Cubic CsW2C6 from first principles

This crystal was modelled from CsW2O6 (Fd-3m) by replacing O by C.

How was it computed?
Structure relaxed by PBE in the program VASP. Relaxed separately: the machine-learned potential PET-MAD-S 1.6.

Computing times, on virtual CPUs of a shared server
Method | k-points | One run
PBE (VASP) | 5×5×5 | 2.6 min on 2 CPUs
PET-MAD-S 1.6 | n/a | under 1 s on 1 CPU
One run is the wall time to compute the 18-atom cell from scratch, at fixed geometry with those k-points, plus any analysis of its bands, orbitals and charges, which differs between methods.

A machine-learned potential finds that this structure, once disturbed, distorts and gains at least 681 meV per atom. The density of states is a broadened average over interpolated bands, and can be 20% or more from the value at the Fermi level itself. The formation energy's elemental references include diamond-cubic C. A review of the runs doubts the density of states, as the average over energy may be far from the value at the Fermi level itself, and can even change the other way.

Where are the atoms?
The crystal is cubic (Fd-3m). Its primitive cell in POSCAR format:
CsW2C6
1.0
-4.0678 -4.0678 5.7528
-4.0678 4.0678 5.7528
-8.1357 0 0
C Cs W
12 2 4
Direct
0.6039 0.8961 0.6039
0.3539 0.6461 0.3539
0.6039 0.6039 0.8961
0.8961 0.6039 0.6039
0.6039 0.8961 0.8961
0.8961 0.8961 0.6039
0.8961 0.6039 0.8961
0.6461 0.3539 0.3539
0.3539 0.6461 0.6461
0.6461 0.3539 0.6461
0.3539 0.3539 0.6461
0.6461 0.6461 0.3539
0 0 0
0.25 0.25 0.25
0.125 0.625 0.625
0.625 0.625 0.625
0.625 0.125 0.625
0.625 0.625 0.125

What is known of its stability?
At 0 K, PET-MAD-S 1.6 finds it unstable, with imaginary vibration at the zone centre (down to 322i cm⁻¹). In PBE it is unstable against its elements.

What does the calculation predict?
Method | Formation energy (eV/atom) | Volume per atom (Å³) | Density of states within 0.4 eV of E_F (states/eV per atom)
PBE | 1.598 | 21.15 | 0.28
PET-MAD-S 1.6 | n/a | 20.69 | n/a

It has no band gap in PBE, and the states at the Fermi level are mainly C p and W d.